Relaxed structures: Co2MnGa

In Co2MnGa, one Mn atom in 8 was replaced by Cr, Ni or Cu. All runs used one cell of 32 atoms, in which the atoms and the lattice relaxed.

Cr substituting for Mn in Co2MnGa (Fm-3m), 1 in 8, spin-polarized, relaxed in PBEsol:
{"group": "Fm-3m", "cell": {"a": 11.271}, "sites": [["Co", "32f", 0.1241, 0.1241, 0.1241], ["Co", "32f", 0.1251, 0.1251, 0.3749], ["Cr", "4a", 0, 0, 0], ["Ga", "8c", 0.25, 0.25, 0.25], ["Ga", "24e", 0, 0, 0.2505], ["Mn", "4b", 0, 0, 0.5], ["Mn", "24d", 0, 0.25, 0.25]]}

Ni substituting for Mn in Co2MnGa (Fm-3m), 1 in 8, spin-polarized, relaxed in PBEsol:
{"group": "Fm-3m", "cell": {"a": 11.26}, "sites": [["Co", "32f", 0.1243, 0.1243, 0.1243], ["Co", "32f", 0.125, 0.125, 0.375], ["Ga", "8c", 0.25, 0.25, 0.25], ["Ga", "24e", 0, 0, 0.2504], ["Mn", "4b", 0, 0, 0.5], ["Mn", "24d", 0, 0.25, 0.25], ["Ni", "4a", 0, 0, 0]]}

Cu substituting for Mn in Co2MnGa (Fm-3m), 1 in 8, spin-polarized, relaxed in PBEsol:
{"group": "Fm-3m", "cell": {"a": 11.273}, "sites": [["Co", "32f", 0.1248, 0.1248, 0.1248], ["Co", "32f", 0.1251, 0.1251, 0.3749], ["Cu", "4a", 0, 0, 0], ["Ga", "8c", 0.25, 0.25, 0.25], ["Ga", "24e", 0, 0, 0.2511], ["Mn", "4b", 0, 0, 0.5], ["Mn", "24d", 0, 0.25, 0.25]]}
